Crystal record: BaSnF4 (P4/mmm)

BaSnF4 was derived from BaPbF4 (P4/mmm; itself a constructed crystal) by replacing Pb by Sn.

Method
PBEsol: plane-wave DFT (VASP), gave the structure
HSE06: hybrid DFT (VASP), at the PBEsol geometry
SevenNet-l3i5: machine-learned potential, relaxed for itself

Computing times, on virtual CPUs of a shared Intel Xeon server
Method | k-points | One run
PBEsol (VASP) | 6×6×4 | not given
r2SCAN (GPAW) | 6×6×4 | 1.9 min on 2 CPUs
MS1 (VASP) | 6×6×4 | not given
N12-SX (VASP) | 3×3×2 | not given
HSE06 (VASP) | 4×4×3 | not given
HSE06+BSE (VASP) | 5×5×4 | not given
SevenNet-l3i5 | n/a | under 1 s on 1 CPU
One run is the wall time to compute the 6-atom cell from scratch, at fixed geometry with those k-points, plus any analysis of its bands, orbitals and charges, which differs between methods. Semilocal runs correct the energies, forces and stresses of HSE06 (VASP) for a coarse k-mesh, and a single run's time leaves them out. The time of a method with +BSE in its name includes its semilocal bands and screening, but not the run whose gap it borrows.

A machine-learned potential finds that this structure, once disturbed, distorts and gains at least 30 meV per atom. The HSE06 k-mesh is coarse, which can put its gap about 0.05 eV off.

Structure
The crystal is tetragonal (P4/mmm). Its primitive cell in POSCAR format:
BaSnF4
1.0
4.2178 0 0
0 4.2178 0
0 0 5.9566
F Ba Sn
4 1 1
Direct
0 0.5 0.2632
0 0.5 0.7368
0.5 0 0.2632
0.5 0 0.7368
0 0 0
0.5 0.5 0.5

Ba has 8 F at 2.63 Å; Sn has 8 F at 2.54 Å.

Properties
Property | Method and value
Band gap (eV) | PBEsol gives 2.73, HSE06 gives 3.89
Formation energy (eV/atom) | PBEsol gives −3.056, SevenNet-l3i5 gives −3.070
Volume per atom (Å³) | PBEsol gives 17.66, SevenNet-l3i5 gives 18.65
Bulk modulus (GPa) | PBEsol gives 70, SevenNet-l3i5 gives 60
Harmonic-mean electron mass (m_e) | PBEsol gives 0.521, HSE06 gives 0.521
Harmonic-mean hole mass (m_e) | PBEsol gives 1.92, HSE06 gives 1.75

In PBEsol the gap is indirect; the valence edge is mainly F p and Sn s; the conduction edge is mainly Sn p. Excitons were added by the Bethe-Salpeter equation (HSE06+BSE, in VASP), on PBEsol bands moved rigidly to the gap of HSE06. The equation's k-mesh and limited bands can put its refractive index 5% off, or 10% near the absorption edge. HSE06's gap is often 1 to 3 eV too narrow in a wide-gap crystal, and about 1 eV in a thin film, which puts the excitons too low by as much, and an index up to 15% too high. In HSE06+BSE, the mean refractive index at 589 nm is 1.96.

Experiment
A sample of this composition has been made, with a cell that fits Fm-3m (Mercadier et al., 2023).

Stability
At 0 K, PBEsol finds it unstable, with imaginary vibration at the zone centre (down to 116i cm⁻¹).